Computed properties of Sr2PdO4 (Pbam)

The starting structure is a calculated one from the Open Quantum Materials Database.

How was it computed?
The geometry is from HSE06 (our DFT code, 420 eV cutoff) under symmetry constraints. Single-point runs followed with the hybrid HISS+SOC (our DFT code). Values from r2SCAN (our DFT code) follow a separate relaxation.

Computing times, on virtual CPUs of a shared AMD EPYC server
Method | k-points | One run
HSE06 (our DFT code) | 5×3×8 | 48 s on 4 CPUs
r2SCAN (our DFT code) | 5×3×8 | 68 s on 1 CPU
r2SCAN+D3(BJ)-ATM (our DFT code) | 5×3×8 | 33 s on 1 CPU
OFR2 (VASP) | 5×3×8 | not given
HISS+SOC (our DFT code) | 3×2×5 | 2.8 min on 4 CPUs
One run is the wall time to compute the 14-atom cell from scratch, at fixed geometry with those k-points, plus any analysis of its bands, orbitals and charges, which differs between methods. Semilocal runs correct the energies, forces and stresses of HISS+SOC (our DFT code) for a coarse k-mesh, and a single run's time leaves them out.

HISS is a doubly range-separated hybrid on PBE, with exact exchange only at middle range.

Where are the atoms?
The crystal is orthorhombic (Pbam). Its primitive cell in fractional coordinates:
a, b, c = 6.078, 9.862, 3.281 Å; α, β, γ = 90°, 90°, 90°
O 0.1959 0.0485 0
O 0.8041 0.9515 0
O 0.6959 0.4515 0
O 0.3041 0.5485 0
O 0.1266 0.8129 0.5
O 0.8734 0.1871 0.5
O 0.6266 0.6871 0.5
O 0.3734 0.3129 0.5
Sr 0.0804 0.3183 0
Sr 0.9196 0.6817 0
Sr 0.5804 0.1817 0
Sr 0.4196 0.8183 0
Pd 0 0 0.5
Pd 0.5 0.5 0.5

Sr has 7 O at 2.42 to 2.75 Å; Pd has 6 O at 2.00 to 2.08 Å.

What does the calculation predict?
Property | Method and value
Band gap (eV) | HSE06 gives 2.27, r2SCAN gives 0.85, HISS+SOC gives 3.06
Formation energy (eV/atom) | HSE06 gives −1.778, r2SCAN gives −1.988
Volume per atom (Å³) | HSE06 gives 14.05, r2SCAN gives 14.18
Harmonic-mean electron mass (m_e) | r2SCAN gives 1.643, HISS+SOC gives 1.387
Harmonic-mean hole mass (m_e) | r2SCAN gives 1.66, HISS+SOC gives 1.66

In HSE06 the gap is indirect.

What is known of its stability?
At 0 K, PBEsol in our DFT code finds no imaginary vibration at the zone centre.